Relaxed structures: Pb2SSe

One point defect at a time was put into Pb2SSe: Se-on-S antisite; Pb-on-Se antisite; Pb vacancy. The perfect cell has 28 atoms. Its lattice was held, and the atoms relaxed.

A neutral Pb-on-Se antisite in Pb2SSe (R-3m), 28-atom cell, spin-polarized, relaxed in PBEsol (VASP):
{"group": "R-3", "cell": {"a": 11.229, "c": 20.785}, "sites": [["Pb", "3a", 0, 0, 0], ["Pb", "6c", 0, 0, 0.2499], ["Pb", "18f", 0.0451, 0.8096, 0.9093], ["Pb", "18f", 0.0476, 0.811, 0.4185], ["S", "3b", 0, 0, 0.5], ["S", "18f", 0.0493, 0.8115, 0.1679], ["Se", "18f", 0.0467, 0.809, 0.6659]]}
